Crystal record: KSrBr3 (R-3)

The starting structure is a calculated one, made by putting other elements into a structure from the Materials Project or the Crystallography Open Database and relaxing it with the learned potential PET-OMat.

Method
The geometry is from HSE06 (our DFT code, 420 eV cutoff) under symmetry constraints. Values from the machine-learned potential MACE-MPA-0 and PBEsol (our DFT code) follow a separate relaxation.

Computing times, on virtual CPUs of a shared AMD EPYC server
Method | k-points | One run
HSE06 (our DFT code) | 4×4×4 | 50 s on 4 CPUs
HSE06 (VASP) | 2×2×2 | not given
PBEsol (our DFT code) | 4×4×4 | 27 s on 1 CPU
r2SCAN (our DFT code) | 4×4×4 | 53 s on 1 CPU
MS1 (VASP) | 4×4×4 | not given
r2SCAN+D4 (VASP) | 4×4×4 | not given
r2SCANh (VASP) | 2×2×2 | not given
MACE-MPA-0 | n/a | under 1 s on 1 CPU
One run is the wall time to compute the 10-atom cell from scratch, at fixed geometry with those k-points, plus any analysis of its bands, orbitals and charges, which differs between methods. Semilocal runs correct the energies, forces and stresses of HSE06 (VASP) and r2SCANh (VASP) for a coarse k-mesh, and a single run's time leaves them out.

The formation energy's elemental references include the Br2 molecule.

Structure
Trigonal, R-3 (No. 148, hexagonal axes), with a = 7.978 Å, c = 21.873 Å
K 6c (0, 0, 0.1429)
Br 18f (0.0281, 0.3116, 0.2544)
Sr 6c (0, 0, 0.3439)

K has 6 Br at 3.29 to 3.41 Å; Sr has 6 Br at 3.05 to 3.08 Å.

Properties
Property | HSE06 | MACE-MPA-0 | PBEsol
Formation energy (eV/atom) | −2.205 | −2.145 | −2.107
Bulk modulus (GPa) | n/a | 14 | 15
Shear modulus (GPa) | n/a | 5 | 5

r2SCAN+D4 in our DFT code has no result, as its dispersion term jumps near this geometry.

Stability
At 0 K, PBEsol finds no imaginary vibration at the zone centre.